Relaxed structures: Hg2SeTe

Biaxial strain was applied to Hg2SeTe in the (10-10) plane. Positive strain is tensile. Indices refer to the conventional cell of the ordered crystal (R3m). On the cubic axes of the simpler crystal in which Se and Te aren't told apart, (10-10) is of the type {211}. The atoms and the rest of the lattice relaxed, so that the only stress is the imposed one.

Hg2SeTe (R3m), +1% biaxial strain in the (10-10) plane, relaxed in PBEsol:
{"group": "Cm", "cell": {"a": 7.66, "b": 4.519, "c": 7.774, "beta": 108.47}, "sites": [["Hg", "2a", 0.0067, 0, 0.0155], ["Hg", "2a", 0.4962, 0, 0.4878], ["Se", "2a", 0.124, 0, 0.3754], ["Te", "2a", 0.1232, 0.5, 0.8713]]}

Hg2SeTe (R3m), +2% biaxial strain in the (10-10) plane, relaxed in PBEsol:
{"group": "Cm", "cell": {"a": 7.578, "b": 4.564, "c": 7.807, "beta": 107.5}, "sites": [["Hg", "2a", 0.0087, 0, 0.0165], ["Hg", "2a", 0.4964, 0, 0.489], ["Se", "2a", 0.1222, 0, 0.3742], ["Te", "2a", 0.1226, 0.5, 0.8704]]}

Hg2SeTe (R3m), +3% biaxial strain in the (10-10) plane, relaxed in PBEsol:
{"group": "Cm", "cell": {"a": 7.499, "b": 4.608, "c": 7.84, "beta": 106.54}, "sites": [["Hg", "2a", 0.0105, 0, 0.0174], ["Hg", "2a", 0.4967, 0, 0.49], ["Se", "2a", 0.1207, 0, 0.373], ["Te", "2a", 0.1221, 0.5, 0.8696]]}

Hg2SeTe (R3m), +3% biaxial strain in the (10-10) plane, other dimensions held, relaxed in PBEsol:
{"group": "Cm", "cell": {"a": 7.749, "b": 4.608, "c": 7.951, "beta": 108.96}, "sites": [["Hg", "2a", 0.0028, 0.5, 0.5111], ["Hg", "2a", 0.4927, 0.5, 0.9848], ["Se", "2a", 0.3766, 0.5, 0.626], ["Te", "2a", 0.3779, 0, 0.1281]]}
